Computed properties of V2Cr2GaSnC2 (P-3m1)

V2Cr2GaSnC2 was derived from VMnGaC (P63mc) by replacing Mn by Cr, then rearranging the V and Cr atoms into a pattern of space group P-3m1, then making a 2 + 2 superlattice of Ga and Sn (0001) planes.

PBEsol: plane-wave DFT (VASP), gave the structure
PET-OMat-S: machine-learned potential, relaxed for itself
r2SCAN: meta-GGA DFT (VASP), relaxed for itself

Computing times, on virtual CPUs of a shared Intel Xeon server
Method | k-points | One run
PBEsol (VASP) | 12×12×1 | not given
r2SCAN (VASP) | 12×12×1 | not given
MS-B86bl (VASP) | 12×12×1 | not given
PET-OMat-S | n/a | under 1 s on 1 CPU
PBEsol+DMFT (w2dynamics) | 14×14×2 | 18 min on 16 CPUs
One run is the wall time to compute the 16-atom cell from scratch, at fixed geometry with those k-points, plus any analysis of its bands, orbitals and charges, which differs between methods. DMFT's k-points and times are for primitive cells, which can have fewer atoms, and one run covers its bands and all the iterations of its loop.

The formation energy's elemental references include diamond-cubic C. Bulk V2Cr2GaSnC2 (2 + 2 superlattice) was computed with parallel spins. At its relaxed geometry under PBEsol, one antiparallel start ends within 15 meV per magnetic atom, so the true order is left open.

Property | PBEsol | PET-OMat-S | r2SCAN
Formation energy (eV/atom) | −0.291 | −0.249 | n/a
Spin moment per atom (μB) | 0.06 | n/a | 0.57
Volume per atom (Å³) | 11.98 | 12.46 | n/a
Bulk modulus (GPa) | n/a | 142 | n/a

It has no band gap in PBEsol, and the states at the Fermi level are mainly Cr d and V d. Dynamical mean-field theory (PBEsol+DMFT in w2dynamics; U = 4.5 eV and J = 0.7 eV on Cr d; U = 4.9 eV and J = 0.64 eV on V d) describes the paramagnet at 600 K. Such results depend on U and J. The paramagnet is a Fermi liquid. It has a mass enhancement of 1.4 and no large unscreened d moment.

At 0 K, PET-OMat-S finds no imaginary vibration in a supercell of 64 atoms.

The crystal is trigonal (P-3m1). Its primitive cell in POSCAR format:
V2Cr2GaSnC2
1.0
2.9644 0 0
-1.4822 2.5673 0
0 0 25.1808
C V Cr Sn Ga
4 4 4 2 2
Direct
0 0 0.1979
0 0 0.7137
0 0 0.4558
0 0 0.9558
0.6667 0.3333 0.4978
0.6667 0.3333 0.9981
0.3333 0.6667 0.4139
0.3333 0.6667 0.9135
0.3333 0.6667 0.2364
0.3333 0.6667 0.7532
0.6667 0.3333 0.1584
0.6667 0.3333 0.6752
0.6667 0.3333 0.3235
0.3333 0.6667 0.5881
0.6667 0.3333 0.8317
0.3333 0.6667 0.08